Trigonal SrScInSnO6 from first principles

This crystal was built from SrIn2SnO6 (R3) by replacing 50% of the In by Al in an ordered pattern, then replacing Al by Sc.

Method
Structure relaxed by r2SCAN in our DFT code. Also run on that structure: G0W0@r2SCAN (VASP). Relaxed separately: PBEsol (our DFT code).

Computing times, on virtual CPUs of a shared AMD EPYC server
Method | k-points | One run
r2SCAN (our DFT code) | 6×6×6 | 68 s on 1 CPU
PBEsol (our DFT code) | 6×6×6 | 41 s on 1 CPU
r2SCAN+D3(BJ)-ATM (our DFT code) | 6×6×6 | 35 s on 1 CPU
DD-PBE0 (our DFT code) | 3×3×3 | 41 s on 1 CPU
HSE06 (VASP) | 3×3×3 | not given
G0W0@r2SCAN (VASP) | 3×3×3 | not given
evGW0@r2SCAN (VASP) | 3×3×3 | not given
One run is the wall time to compute the 10-atom cell from scratch, at fixed geometry with those k-points, plus any analysis of its bands, orbitals and charges, which differs between methods. One run of DD-PBE0 (our DFT code) leaves out the run for its permittivity. Semilocal runs correct the energies, forces and stresses of HSE06 (VASP) for a coarse k-mesh, and a single run's time leaves them out.

The G0W0@r2SCAN gap is rough, as its basis and k-mesh aren't fully converged.

Structure
{"space_group": "R3 (No. 146, hexagonal axes)", "abc_angstrom": [5.548, 5.548, 14.913], "angles": [90, 90, 120], "sites": [["O", "9b", 0.003, 0.3209, 0.1299], ["O", "9b", 0.2619, 0.3583, 0.286], ["Sr", "3a", 0, 0, 0.9963], ["Sc", "3a", 0, 0, 0.2206], ["In", "3a", 0, 0, 0.7292], ["Sn", "3a", 0, 0, 0.5228]]}

Sr has 6 O at 2.41 to 2.67 Å; Sc has 6 O at 2.03 to 2.23 Å; In has 6 O at 2.15 to 2.26 Å.

Stability
At 0 K, r2SCAN finds no imaginary vibration at the zone centre.

Properties
Property | r2SCAN | G0W0@r2SCAN | PBEsol
Band gap (eV) | 3.15 | 4.35 | 2.48
Formation energy (eV/atom) | −2.597 | n/a | −2.420
Volume per atom (Å³) | 13.25 | n/a | 13.18
Mean static permittivity | 12.9 | n/a | 13.9
Bulk modulus (GPa) | n/a | n/a | 144
Harmonic-mean electron mass (m_e) | 0.353 | n/a | 0.328

In r2SCAN the gap is indirect; the valence edge is mainly O p. The self-consistent evGW0@r2SCAN in the program VASP gives a band gap of 4.51 eV.